Relaxed structures: WGeSi

Biaxial strain was applied to WGeSi in the (001) plane. Positive strain is tensile. The atoms and the rest of the lattice relaxed, so that the only stress is the imposed one.

WGeSi (I4mm), -0.75% biaxial strain in the (001) plane, relaxed in PBE:
{"group": "I4mm", "cell": {"a": 3.261, "c": 8.108}, "sites": [["Ge", "2a", 0, 0, 0.3342], ["Si", "2a", 0, 0, 0.6619], ["W", "2a", 0, 0, 0.0039]]}

WGeSi (I4mm), +0.75% biaxial strain in the (001) plane, relaxed in PBE:
{"group": "I4mm", "cell": {"a": 3.31, "c": 8.056}, "sites": [["Ge", "2a", 0, 0, 0.3347], ["Si", "2a", 0, 0, 0.6619], ["W", "2a", 0, 0, 0.0034]]}

WGeSi (I4mm), +1.5% biaxial strain in the (001) plane, relaxed in PBE:
{"group": "I4mm", "cell": {"a": 3.335, "c": 8.032}, "sites": [["Ge", "2a", 0, 0, 0.3349], ["Si", "2a", 0, 0, 0.6619], ["W", "2a", 0, 0, 0.0032]]}

WGeSi (I4mm), +1.5% biaxial strain in the (001) plane, other dimensions held, relaxed in PBE:
{"group": "I4mm", "cell": {"a": 3.335, "c": 8.081}, "sites": [["Ge", "2a", 0, 0, 0.335], ["Si", "2a", 0, 0, 0.6616], ["W", "2a", 0, 0, 0.0035]]}
